AgCrTe2 (R-3m)

The starting structure is a calculated one from the Alexandria database (agm002761867).

r2SCAN: meta-GGA DFT (our DFT code), gave the structure
PBEsol: plane-wave DFT (our DFT code), relaxed for itself
MACE-MPA-0: machine-learned potential, relaxed for itself
MGGAC: meta-GGA DFT (VASP), at the r2SCAN geometry

Computing times, on virtual CPUs of a shared AMD EPYC server
Method | k-points | One run
r2SCAN (our DFT code) | 11×11×11 | 1.8 min on 1 CPU
r2SCAN (VASP) | 11×11×11 | not given
PBEsol (our DFT code) | 11×11×11 | 56 s on 1 CPU
r2SCAN+SOC (VASP) | 11×11×11 | not given
MGGAC (VASP) | 11×11×11 | not given
r2SCAN+rVV10 (our DFT code) | 11×11×11 | 80 s on 1 CPU
HSE06 (our DFT code) | 10×10×10 | 78 s on 16 CPUs
MACE-MPA-0 | n/a | under 1 s on 1 CPU
PBEsol+DMFT (w2dynamics) | 10×10×10 | not given
One run is the wall time to compute the 4-atom cell from scratch, at fixed geometry with those k-points, plus any analysis of its bands, orbitals and charges, which differs between methods. DMFT's k-points and times are for primitive cells, which can have fewer atoms, and one run covers its bands and all the iterations of its loop.

Spin-orbit coupling is left out of the properties listed below, though the crystal holds Te. MGGAC is a meta-GGA whose exchange comes from a model hole and depends on the kinetic energy density alone. The density of states is a broadened average over interpolated bands, and can be 20% or more from the value at the Fermi level itself. Bulk AgCrTe2 was computed with parallel spins. At its relaxed geometry under PBEsol, the lower of two antiparallel starts ends within 15 meV per magnetic atom, so the true order is left open.

Property | Method and value
Band gap (eV) | r2SCAN gives 0.00, PBEsol gives 0.00, MGGAC gives 0.22
Formation energy (eV/atom) | r2SCAN gives −0.262, PBEsol gives 0.010, MACE-MPA-0 gives −0.112
Spin moment per atom (μB) | r2SCAN gives 0.75, PBEsol gives 0.75, MGGAC gives 0.75
Volume per atom (Å³) | r2SCAN gives 28.84, PBEsol gives 27.19, MACE-MPA-0 gives 28.44
Bulk modulus (GPa) | PBEsol gives 48, MACE-MPA-0 gives 42
Density of states at E_F (states/eV per atom) | r2SCAN gives 0.07, PBEsol gives 0.18

It has no band gap in r2SCAN, and the states at the Fermi level are mainly Te p and Cr d. Dynamical mean-field theory (PBEsol+DMFT in w2dynamics; U = 4.5 eV and J = 0.7 eV on Cr d; a static U of 2 eV on Te p) describes the paramagnet at 600 K. Such results depend on U and J, and some true Mott insulators stay metals. The paramagnet is a bad metal, in which d electrons of Cr scatter too strongly to form quasiparticles, so it has no mass enhancement. It has unscreened d moments of up to 3.4 μB.

At 0 K, PBEsol finds no imaginary vibration at the zone centre.

data_AgCrTe2
_symmetry_space_group_name_H-M 'R-3m'
_symmetry_Int_Tables_number 166
_cell_length_a 4.037
_cell_length_b 4.037
_cell_length_c 24.518
_cell_angle_alpha 90
_cell_angle_beta 90
_cell_angle_gamma 120
loop_
_atom_site_label
_atom_site_fract_x
_atom_site_fract_y
_atom_site_fract_z
Cr1 0 0 0.5
Ag1 0 0 0
Te1 0 0 0.1077